Relaxed structures: MnFeCo3Ni3

The amount of Pd in MnFeCo3Ni3 was varied, by putting it in place of one Ni atom (next to 4 Co, 4 Fe and 4 Ni) in cells of 32 and 16 atoms. In each cell the atoms and the lattice relaxed.

MnFeCo3Ni3 (P4mm), spin-polarized, relaxed in r2SCAN (VASP):
{"group": "P4mm", "cell": {"a": 3.533, "c": 7.154}, "sites": [["Co", "1b", 0.5, 0.5, 0.9994], ["Co", "2c", 0, 0.5, 0.2558], ["Fe", "1a", 0, 0, 0.501], ["Mn", "1a", 0, 0, 0.9954], ["Ni", "1b", 0.5, 0.5, 0.5036], ["Ni", "2c", 0, 0.5, 0.7445]]}

Pd substituting for Ni (next to 4 Co, 4 Fe and 4 Ni) in MnFeCo3Ni3 (P4mm), 8.33% Pd, spin-polarized, relaxed in r2SCAN (VASP):
{"group": "I4mm", "cell": {"a": 7.101, "c": 14.388}, "sites": [["Co", "2a", 0, 0, 0.2526], ["Co", "2a", 0, 0, 0.7469], ["Co", "4b", 0, 0.5, 0.2482], ["Co", "8d", 0, 0.2471, 0.8775], ["Co", "8d", 0, 0.2588, 0.3758], ["Fe", "8c", 0.2437, 0.2437, 0.0002], ["Mn", "8c", 0.2494, 0.2494, 0.2479], ["Ni", "2a", 0, 0, 0.0029], ["Ni", "4b", 0, 0.5, 0.0027], ["Ni", "8d", 0, 0.2482, 0.1231], ["Ni", "8d", 0, 0.255, 0.6244], ["Pd", "2a", 0, 0, 0.5004]]}

Pd substituting for Ni (next to 4 Co, 4 Fe and 4 Ni) in MnFeCo3Ni3 (P4mm), 8.33% Pd, spin-polarized, relaxed in PBEsol (VASP):
{"group": "I4mm", "cell": {"a": 7.002, "c": 13.996}, "sites": [["Co", "2a", 0, 0, 0.2514], ["Co", "2a", 0, 0, 0.7495], ["Co", "4b", 0, 0.5, 0.2504], ["Co", "8d", 0, 0.2489, 0.8756], ["Co", "8d", 0, 0.2555, 0.3738], ["Fe", "8c", 0.245, 0.245, 0.9972], ["Mn", "8c", 0.2499, 0.2499, 0.751], ["Ni", "2a", 0, 0, 0.0002], ["Ni", "4b", 0, 0.5, 0], ["Ni", "8d", 0, 0.249, 0.1251], ["Ni", "8d", 0, 0.2545, 0.6269], ["Pd", "2a", 0, 0, 0.5002]]}

Pd substituting for Ni (next to 4 Co, 4 Fe and 4 Ni) in MnFeCo3Ni3 (P4mm), 16.7% Pd, spin-polarized, relaxed in r2SCAN (VASP):
{"group": "I4mm", "cell": {"a": 5.064, "c": 14.373}, "sites": [["Co", "2a", 0, 0, 0.0031], ["Co", "2a", 0, 0, 0.4955], ["Co", "8c", 0.2434, 0.2434, 0.6255], ["Fe", "4b", 0, 0.5, 0.25], ["Mn", "4b", 0, 0.5, 0.4976], ["Ni", "2a", 0, 0, 0.7528], ["Ni", "8c", 0.2447, 0.2447, 0.875], ["Pd", "2a", 0, 0, 0.2514]]}

Pd substituting for Ni (next to 4 Co, 4 Fe and 4 Ni) in MnFeCo3Ni3 (P4mm), 16.7% Pd, spin-polarized, relaxed in PBEsol (VASP):
{"group": "I4mm", "cell": {"a": 4.993, "c": 14.0}, "sites": [["Co", "2a", 0, 0, 0.0032], ["Co", "2a", 0, 0, 0.4985], ["Co", "8c", 0.2447, 0.2447, 0.6236], ["Fe", "4b", 0, 0.5, 0.2467], ["Mn", "4b", 0, 0.5, 0.0005], ["Ni", "2a", 0, 0, 0.7501], ["Ni", "8c", 0.2456, 0.2456, 0.8772], ["Pd", "2a", 0, 0, 0.2505]]}
